Relaxed structures: VNbC2

Films of VNbC2 with (10-10) faces were cut to different thicknesses. Each has the bulk's composition, and bare surfaces. Indices refer to the conventional cell of the ordered crystal (R-3m). On the cubic axes of the simpler crystal in which V and Nb aren't told apart, (10-10) is of the type {211}. The in-plane lattice was held at the bulk's, and all atoms relaxed.

The (10-10) surface of VNbC2 (R-3m), 3.5 Å film, relaxed in PBE (GPAW):
16
Lattice="3.0742 0 0 0 14.8989 0 0 0 15.6604" pbc="T T F"
C 0 13.11 6.721
Nb 1.537 4.472 6.751
C 0 5.908 6.752
C 1.537 2.198 6.928
V 1.537 11.859 6.893
C 1.537 9.616 7.043
Nb 1.537 0.035 7.285
V 1.537 7.513 7.471
V 0 2.419 8.19
Nb 0 9.898 8.375
C 0 0.316 8.617
C 0 7.734 8.732
V 0 12.973 8.767
C 1.537 4.025 8.909
Nb 0 5.461 8.909
C 1.537 11.722 8.939
